Relaxed structures: W2S3Se

The S and Se atoms of W2S3Se were arranged in different patterns on the sites that they share. All patterns used one cell of 12 atoms with 8 of these sites, and the atoms and the lattice relaxed.

W2S3Se (Cm), relaxed in PBE+D3(BJ) (VASP):
{"group": "Cm", "cell": {"a": 5.515, "b": 3.184, "c": 12.292, "beta": 90.01}, "sites": [["S", "2a", 0.1665, 0.5, 0.8742], ["S", "2a", 0.3332, 0, 0.3831], ["S", "2a", 0.3332, 0, 0.6376], ["Se", "2a", 0.1666, 0.5, 0.1415], ["W", "2a", 0.1665, 0.5, 0.5103], ["W", "2a", 0.3332, 0, 0.0005]]}
